Relaxed structures: Ti5Ru

In Ti5Ru, every Ru atom was replaced by Fe, Co or Ir. Each began in the structure of Ti5Ru, and the atoms and the lattice relaxed within its symmetry.

Ti5Ru (P4/mmm), relaxed in vdW-DF3-opt2 (Quantum ESPRESSO):
{"group": "P4/mmm", "cell": {"a": 3.031, "c": 10.445}, "sites": [["Ru", "1d", 0.5, 0.5, 0.5], ["Ti", "1a", 0, 0, 0], ["Ti", "2g", 0, 0, 0.354], ["Ti", "2h", 0.5, 0.5, 0.1802]]}

Ti5Ru (P4/mmm), relaxed in AM05 (VASP):
{"group": "P4/mmm", "cell": {"a": 3.017, "c": 10.411}, "sites": [["Ru", "1d", 0.5, 0.5, 0.5], ["Ti", "1a", 0, 0, 0], ["Ti", "2g", 0, 0, 0.3546], ["Ti", "2h", 0.5, 0.5, 0.1807]]}

Ti5Ru (P4/mmm), relaxed in HSE06 (our DFT code):
{"group": "P4/mmm", "cell": {"a": 3.017, "c": 10.718}, "sites": [["Ru", "1d", 0.5, 0.5, 0.5], ["Ti", "1a", 0, 0, 0], ["Ti", "2g", 0, 0, 0.3578], ["Ti", "2h", 0.5, 0.5, 0.1841]]}

Ti5Fe (P4/mmm), relaxed in PBEsol (our DFT code):
{"group": "P4/mmm", "cell": {"a": 2.925, "c": 10.663}, "sites": [["Fe", "1d", 0.5, 0.5, 0.5], ["Ti", "1a", 0, 0, 0], ["Ti", "2g", 0, 0, 0.3639], ["Ti", "2h", 0.5, 0.5, 0.1858]]}

Ti5Fe (P4/mmm), relaxed in AM05 (VASP):
{"group": "P4/mmm", "cell": {"a": 2.924, "c": 10.668}, "sites": [["Fe", "1d", 0.5, 0.5, 0.5], ["Ti", "1a", 0, 0, 0], ["Ti", "2g", 0, 0, 0.364], ["Ti", "2h", 0.5, 0.5, 0.1861]]}

Ti5Fe (P4/mmm), relaxed in HSE06 (our DFT code):
{"group": "P4/mmm", "cell": {"a": 2.948, "c": 10.827}, "sites": [["Fe", "1d", 0.5, 0.5, 0.5], ["Ti", "1a", 0, 0, 0], ["Ti", "2g", 0, 0, 0.3655], ["Ti", "2h", 0.5, 0.5, 0.1872]]}

Ti5Co (P4/mmm), spin-polarized, relaxed in AM05 (VASP):
{"group": "P4/mmm", "cell": {"a": 2.933, "c": 10.628}, "sites": [["Co", "1d", 0.5, 0.5, 0.5], ["Ti", "1a", 0, 0, 0], ["Ti", "2g", 0, 0, 0.3617], ["Ti", "2h", 0.5, 0.5, 0.1865]]}

Ti5Co (P4/mmm), spin-polarized, relaxed in HSE06 (our DFT code):
{"group": "P4/mmm", "cell": {"a": 2.983, "c": 10.836}, "sites": [["Co", "1d", 0.5, 0.5, 0.5], ["Ti", "1a", 0, 0, 0], ["Ti", "2g", 0, 0, 0.3595], ["Ti", "2h", 0.5, 0.5, 0.1852]]}

Ti5Ir (P4/mmm), relaxed in vdW-DF3-opt2 (Quantum ESPRESSO):
{"group": "P4/mmm", "cell": {"a": 3.029, "c": 10.503}, "sites": [["Ir", "1d", 0.5, 0.5, 0.5], ["Ti", "1a", 0, 0, 0], ["Ti", "2g", 0, 0, 0.3481], ["Ti", "2h", 0.5, 0.5, 0.1794]]}

Ti5Ir (P4/mmm), relaxed in AM05 (VASP):
{"group": "P4/mmm", "cell": {"a": 3.014, "c": 10.471}, "sites": [["Ir", "1d", 0.5, 0.5, 0.5], ["Ti", "1a", 0, 0, 0], ["Ti", "2g", 0, 0, 0.3487], ["Ti", "2h", 0.5, 0.5, 0.1799]]}
